Relaxed structures: CrSb

Hydrostatic pressure was applied to CrSb. The atoms and the lattice relaxed at each pressure.

CrSb (P63/mmc), at 5 GPa, spin-polarized, relaxed in PBEsol:
{"group": "P6_3/mmc", "cell": {"a": 3.885, "c": 5.632}, "sites": [["Cr", "2a", 0, 0, 0], ["Sb", "2c", "1/3", "2/3", 0.25]]}

CrSb (P63/mmc), at 10 GPa, spin-polarized, relaxed in PBEsol:
{"group": "P6_3/mmc", "cell": {"a": 3.831, "c": 5.559}, "sites": [["Cr", "2a", 0, 0, 0], ["Sb", "2c", "1/3", "2/3", 0.25]]}

CrSb (P63/mmc), at 15 GPa, spin-polarized, relaxed in PBEsol:
{"group": "P6_3/mmc", "cell": {"a": 3.784, "c": 5.509}, "sites": [["Cr", "2a", 0, 0, 0], ["Sb", "2c", "1/3", "2/3", 0.25]]}
